Relaxed structures: ZrTi3Mn2

In ZrTi3Mn2, a fraction x of the Zr atoms was replaced by Hf. Every composition used one cell of 12 atoms with 2 of these sites, and the atoms and the lattice relaxed.

ZrTi3Mn2 (P4/mmm), relaxed in PBEsol (our DFT code):
{"group": "P4/mmm", "cell": {"a": 2.981, "c": 10.076}, "sites": [["Mn", "2g", 0, 0, 0.3503], ["Ti", "1d", 0.5, 0.5, 0.5], ["Ti", "2h", 0.5, 0.5, 0.2185], ["Zr", "1a", 0, 0, 0]]}

ZrTi3Mn2 (P4/mmm), relaxed in BEEF-vdW (VASP):
{"group": "P4/mmm", "cell": {"a": 3.026, "c": 10.194}, "sites": [["Mn", "2g", 0, 0, 0.3502], ["Ti", "1d", 0.5, 0.5, 0.5], ["Ti", "2h", 0.5, 0.5, 0.2185], ["Zr", "1a", 0, 0, 0]]}

ZrTi3Mn2 (P4/mmm), relaxed in HISS (our DFT code):
{"group": "P4/mmm", "cell": {"a": 3.002, "c": 10.33}, "sites": [["Mn", "2g", 0, 0, 0.3516], ["Ti", "1d", 0.5, 0.5, 0.5], ["Ti", "2h", 0.5, 0.5, 0.2273], ["Zr", "1a", 0, 0, 0]]}

ZrTi3Mn2 (P4/mmm), relaxed in HSE06 (our DFT code):
{"group": "P4/mmm", "cell": {"a": 3.0, "c": 10.308}, "sites": [["Mn", "2g", 0, 0, 0.3515], ["Ti", "1d", 0.5, 0.5, 0.5], ["Ti", "2h", 0.5, 0.5, 0.2262], ["Zr", "1a", 0, 0, 0]]}

ZrTi3Mn2 (P4/mmm), relaxed in AM05 (SIESTA):
{"group": "P4/mmm", "cell": {"a": 2.989, "c": 10.071}, "sites": [["Mn", "2g", 0, 0, 0.3504], ["Ti", "1d", 0.5, 0.5, 0.5], ["Ti", "2h", 0.5, 0.5, 0.2177], ["Zr", "1a", 0, 0, 0]]}

HfZrTi6Mn4 (I4/mmm), relaxed in PBEsol (our DFT code):
{"group": "I4/mmm", "cell": {"a": 4.221, "c": 19.997}, "sites": [["Hf", "2a", 0, 0, 0], ["Mn", "4e", 0, 0, 0.1747], ["Mn", "4e", 0, 0, 0.3252], ["Ti", "4d", 0, 0.5, 0.25], ["Ti", "8g", 0, 0.5, 0.1081], ["Zr", "2b", 0, 0, 0.5]]}

HfZrTi6Mn4 (I4/mmm), relaxed in BEEF-vdW (VASP):
{"group": "I4/mmm", "cell": {"a": 4.285, "c": 20.232}, "sites": [["Hf", "2a", 0, 0, 0], ["Mn", "4e", 0, 0, 0.1747], ["Mn", "4e", 0, 0, 0.3253], ["Ti", "4d", 0, 0.5, 0.25], ["Ti", "8g", 0, 0.5, 0.1082], ["Zr", "2b", 0, 0, 0.5]]}

HfZrTi6Mn4 (I4/mmm), relaxed in HISS (our DFT code):
{"group": "I4/mmm", "cell": {"a": 4.255, "c": 20.473}, "sites": [["Hf", "2a", 0, 0, 0], ["Mn", "4e", 0, 0, 0.1754], ["Mn", "4e", 0, 0, 0.3247], ["Ti", "4d", 0, 0.5, 0.25], ["Ti", "8g", 0, 0.5, 0.1124], ["Zr", "2b", 0, 0, 0.5]]}

HfZrTi6Mn4 (I4/mmm), relaxed in HSE06 (our DFT code):
{"group": "I4/mmm", "cell": {"a": 4.25, "c": 20.452}, "sites": [["Hf", "2a", 0, 0, 0], ["Mn", "4e", 0, 0, 0.1754], ["Mn", "4e", 0, 0, 0.3247], ["Ti", "4d", 0, 0.5, 0.25], ["Ti", "8g", 0, 0.5, 0.112], ["Zr", "2b", 0, 0, 0.5]]}

HfZrTi6Mn4 (I4/mmm), relaxed in AM05 (SIESTA):
{"group": "I4/mmm", "cell": {"a": 4.231, "c": 20.006}, "sites": [["Hf", "2a", 0, 0, 0], ["Mn", "4e", 0, 0, 0.1748], ["Mn", "4e", 0, 0, 0.3251], ["Ti", "4d", 0, 0.5, 0.25], ["Ti", "8g", 0, 0.5, 0.1078], ["Zr", "2b", 0, 0, 0.5]]}

HfTi3Mn2 (P4/mmm), relaxed in BEEF-vdW (VASP):
{"group": "P4/mmm", "cell": {"a": 3.036, "c": 10.024}, "sites": [["Hf", "1a", 0, 0, 0], ["Mn", "2g", 0, 0, 0.3483], ["Ti", "1d", 0.5, 0.5, 0.5], ["Ti", "2h", 0.5, 0.5, 0.2139]]}

HfTi3Mn2 (P4/mmm), relaxed in HISS (our DFT code):
{"group": "P4/mmm", "cell": {"a": 3.012, "c": 10.168}, "sites": [["Hf", "1a", 0, 0, 0], ["Mn", "2g", 0, 0, 0.3499], ["Ti", "1d", 0.5, 0.5, 0.5], ["Ti", "2h", 0.5, 0.5, 0.2231]]}
